Relaxed structures: RbNa2Sc3Se6

In RbNa2Sc3Se6, every Se atom was replaced by S or Te. Each began in the structure of RbNa2Sc3Se6, and the atoms and the lattice relaxed within its symmetry.

RbNa2Sc3Se6 (Cm), relaxed in HSE06 (our DFT code):
{"group": "Cm", "cell": {"a": 6.842, "b": 11.846, "c": 7.789, "beta": 107.03}, "sites": [["Na", "4b", 0.1651, 0.1669, 0.9988], ["Rb", "2a", 0.1654, 0.5, 0], ["Sc", "2a", 0.3347, 0.5, 0.5057], ["Sc", "4b", 0.3362, 0.1664, 0.5066], ["Se", "2a", 0.225, 0, 0.7082], ["Se", "2a", 0.4281, 0, 0.3056], ["Se", "4b", 0.2422, 0.3298, 0.7079], ["Se", "4b", 0.4388, 0.3295, 0.3036]]}

RbNa2Sc3Se6 (Cm), relaxed in LDA (VASP):
{"group": "Cm", "cell": {"a": 6.691, "b": 11.587, "c": 7.621, "beta": 107.08}, "sites": [["Na", "4b", 0.1659, 0.1671, 0], ["Rb", "2a", 0.1657, 0.5, 0.9996], ["Sc", "2a", 0.3334, 0.5, 0.5051], ["Sc", "4b", 0.3367, 0.1659, 0.5069], ["Se", "2a", 0.2256, 0, 0.711], ["Se", "2a", 0.426, 0, 0.3011], ["Se", "4b", 0.2434, 0.3297, 0.7108], ["Se", "4b", 0.4376, 0.3293, 0.3005]]}

RbNa2Sc3Se6 (Cm), relaxed in rMS-RPBEl (VASP):
{"group": "Cm", "cell": {"a": 6.933, "b": 11.998, "c": 7.902, "beta": 106.82}, "sites": [["Na", "4b", 0.1714, 0.1682, 0.0017], ["Rb", "2a", 0.169, 0.5, 0.0002], ["Sc", "2a", 0.4984, 0, 0.4972], ["Sc", "4b", 0.4953, 0.3337, 0.4919], ["Se", "2a", 0.1098, 0, 0.2932], ["Se", "2a", 0.404, 0.5, 0.692], ["Se", "4b", 0.0914, 0.3301, 0.2937], ["Se", "4b", 0.3924, 0.1708, 0.6949]]}

RbNa2Sc3Se6 (Cm), relaxed in HSE12 (our DFT code):
{"group": "Cm", "cell": {"a": 6.837, "b": 11.837, "c": 7.782, "beta": 107.03}, "sites": [["Na", "4b", 0.1683, 0.1669, 0.0012], ["Rb", "2a", 0.1679, 0.5, 0], ["Sc", "2a", 0.4986, 0, 0.4944], ["Sc", "4b", 0.4971, 0.3336, 0.4934], ["Se", "2a", 0.1082, 0, 0.2919], ["Se", "2a", 0.4052, 0.5, 0.6944], ["Se", "4b", 0.0913, 0.3299, 0.2921], ["Se", "4b", 0.3945, 0.1705, 0.6964]]}

RbNa2Sc3S6 (Cm), relaxed in PBEsol (our DFT code):
{"group": "Cm", "cell": {"a": 6.487, "b": 11.23, "c": 7.398, "beta": 107.01}, "sites": [["Na", "4b", 0.1648, 0.1669, 0.9968], ["Rb", "2a", 0.1657, 0.5, 0.0007], ["S", "2a", 0.2249, 0, 0.7068], ["S", "2a", 0.4285, 0, 0.3075], ["S", "4b", 0.2416, 0.3299, 0.7066], ["S", "4b", 0.4395, 0.3295, 0.3058], ["Sc", "2a", 0.335, 0.5, 0.507], ["Sc", "4b", 0.336, 0.1664, 0.5063]]}

RbNa2Sc3S6 (Cm), relaxed in r2SCAN (our DFT code):
{"group": "Cm", "cell": {"a": 6.562, "b": 11.358, "c": 7.453, "beta": 107.04}, "sites": [["Na", "4b", 0.1641, 0.1669, 0.9956], ["Rb", "2a", 0.1653, 0.5, 0.0011], ["S", "2a", 0.2239, 0, 0.7067], ["S", "2a", 0.4287, 0, 0.3089], ["S", "4b", 0.2418, 0.3297, 0.7064], ["S", "4b", 0.4402, 0.3292, 0.3062], ["Sc", "2a", 0.3356, 0.5, 0.5076], ["Sc", "4b", 0.3359, 0.1667, 0.5061]]}

RbNa2Sc3S6 (Cm), relaxed in rMS-RPBEl (VASP):
{"group": "Cm", "cell": {"a": 6.651, "b": 11.503, "c": 7.559, "beta": 106.65}, "sites": [["Na", "4b", 0.1541, 0.1665, 0.9888], ["Rb", "2a", 0.1645, 0.5, 0.0026], ["S", "2a", 0.2249, 0, 0.7064], ["S", "2a", 0.4338, 0, 0.314], ["S", "4b", 0.2413, 0.3297, 0.7054], ["S", "4b", 0.4442, 0.3298, 0.3095], ["Sc", "2a", 0.3387, 0.5, 0.5091], ["Sc", "4b", 0.3383, 0.1667, 0.5069]]}

RbNa2Sc3S6 (Cm), relaxed in HSE12 (our DFT code):
{"group": "Cm", "cell": {"a": 6.548, "b": 11.336, "c": 7.45, "beta": 107.0}, "sites": [["Na", "4b", 0.1695, 0.1669, 0.0046], ["Rb", "2a", 0.1679, 0.5, 0.999], ["S", "2a", 0.109, 0, 0.2939], ["S", "2a", 0.4037, 0.5, 0.6902], ["S", "4b", 0.092, 0.3299, 0.2942], ["S", "4b", 0.3931, 0.1705, 0.6929], ["Sc", "2a", 0.4976, 0, 0.4929], ["Sc", "4b", 0.4974, 0.3333, 0.4937]]}

RbNa2Sc3Te6 (Cm), relaxed in PBEsol (our DFT code):
{"group": "Cm", "cell": {"a": 7.256, "b": 12.569, "c": 8.309, "beta": 107.04}, "sites": [["Na", "4b", 0.1663, 0.1675, 0.9956], ["Rb", "2a", 0.1674, 0.5, 0.0013], ["Sc", "2a", 0.0018, 0.5, 0.4979], ["Sc", "4b", 0.4959, 0.3347, 0.4927], ["Te", "2a", 0.1079, 0, 0.2891], ["Te", "2a", 0.408, 0.5, 0.7017], ["Te", "4b", 0.0896, 0.3299, 0.2894], ["Te", "4b", 0.3967, 0.1704, 0.7007]]}

RbNa2Sc3Te6 (Cm), relaxed in r2SCAN (our DFT code):
{"group": "Cm", "cell": {"a": 7.376, "b": 12.774, "c": 8.382, "beta": 107.15}, "sites": [["Na", "4b", 0.1667, 0.1672, 0.0036], ["Rb", "2a", 0.1657, 0.5, 0.9991], ["Sc", "2a", 0.3326, 0.5, 0.5031], ["Sc", "4b", 0.3369, 0.1657, 0.507], ["Te", "2a", 0.2254, 0, 0.7103], ["Te", "2a", 0.4259, 0, 0.3001], ["Te", "4b", 0.2433, 0.3298, 0.71], ["Te", "4b", 0.437, 0.3295, 0.2997]]}

RbNa2Sc3Te6 (Cm), relaxed in LDA (VASP):
{"group": "Cm", "cell": {"a": 7.177, "b": 12.434, "c": 8.199, "beta": 107.11}, "sites": [["Na", "4b", 0.1672, 0.1677, 0.0045], ["Rb", "2a", 0.166, 0.5, 0.9985], ["Sc", "2a", 0.3309, 0.5, 0.5019], ["Sc", "4b", 0.3376, 0.165, 0.5074], ["Te", "2a", 0.2256, 0, 0.7129], ["Te", "2a", 0.4242, 0, 0.2959], ["Te", "4b", 0.2447, 0.3297, 0.7125], ["Te", "4b", 0.436, 0.3295, 0.2975]]}

RbNa2Sc3Te6 (Cm), relaxed in HSE12 (our DFT code):
{"group": "Cm", "cell": {"a": 7.354, "b": 12.736, "c": 8.377, "beta": 107.12}, "sites": [["Na", "4b", 0.1667, 0.1672, 0.0042], ["Rb", "2a", 0.1656, 0.5, 0.9991], ["Sc", "2a", 0.3326, 0.5, 0.5025], ["Sc", "4b", 0.3369, 0.1658, 0.507], ["Te", "2a", 0.2255, 0, 0.7093], ["Te", "2a", 0.4264, 0, 0.3008], ["Te", "4b", 0.243, 0.3301, 0.7091], ["Te", "4b", 0.4372, 0.3296, 0.3005]]}

RbNa2Sc3S6 (Cm), held on the lattice of RbNa2Sc3Se6, relaxed in HSE06 (our DFT code):
{"group": "Cm", "cell": {"a": 6.842, "b": 11.846, "c": 7.789, "beta": 107.03}, "sites": [["Na", "4b", 0.1847, 0.1674, 0.0537], ["Rb", "2a", 0.1639, 0.5, 0.9874], ["S", "2a", 0.1066, 0, 0.2949], ["S", "2a", 0.3899, 0.5, 0.6636], ["S", "4b", 0.0938, 0.3299, 0.2954], ["S", "4b", 0.3878, 0.168, 0.6682], ["Sc", "2a", 0.4935, 0, 0.4827], ["Sc", "4b", 0.4978, 0.3326, 0.4919]]}

RbNa2Sc3S6 (Cm), held on the lattice of RbNa2Sc3Se6, relaxed in PBEsol (our DFT code):
{"group": "Cm", "cell": {"a": 6.764, "b": 11.712, "c": 7.725, "beta": 107.01}, "sites": [["Na", "4b", 0.1531, 0.1672, 0.9603], ["Rb", "2a", 0.1686, 0.5, 0.009], ["S", "2a", 0.2268, 0, 0.7033], ["S", "2a", 0.4407, 0, 0.3304], ["S", "4b", 0.2389, 0.3302, 0.7031], ["S", "4b", 0.444, 0.3317, 0.3268], ["Sc", "2a", 0.3389, 0.5, 0.5155], ["Sc", "4b", 0.3354, 0.1672, 0.5072]]}

RbNa2Sc3S6 (Cm), held on the lattice of RbNa2Sc3Se6, relaxed in r2SCAN (our DFT code):
{"group": "Cm", "cell": {"a": 6.848, "b": 11.856, "c": 7.778, "beta": 107.07}, "sites": [["Na", "4b", 0.1823, 0.1674, 0.0457], ["Rb", "2a", 0.1649, 0.5, 0.9895], ["S", "2a", 0.1076, 0, 0.2953], ["S", "2a", 0.3918, 0.5, 0.6669], ["S", "4b", 0.0934, 0.3299, 0.2958], ["S", "4b", 0.3885, 0.1685, 0.6717], ["Sc", "2a", 0.4937, 0, 0.4832], ["Sc", "4b", 0.4981, 0.3326, 0.4928]]}

RbNa2Sc3S6 (Cm), held on the lattice of RbNa2Sc3Se6, relaxed in HSE12 (our DFT code):
{"group": "Cm", "cell": {"a": 6.837, "b": 11.837, "c": 7.782, "beta": 107.03}, "sites": [["Na", "4b", 0.1846, 0.1674, 0.0528], ["Rb", "2a", 0.1639, 0.5, 0.9876], ["S", "2a", 0.1066, 0, 0.2951], ["S", "2a", 0.3899, 0.5, 0.6639], ["S", "4b", 0.0938, 0.33, 0.2956], ["S", "4b", 0.3879, 0.168, 0.6684], ["Sc", "2a", 0.4936, 0, 0.483], ["Sc", "4b", 0.4978, 0.3326, 0.4918]]}
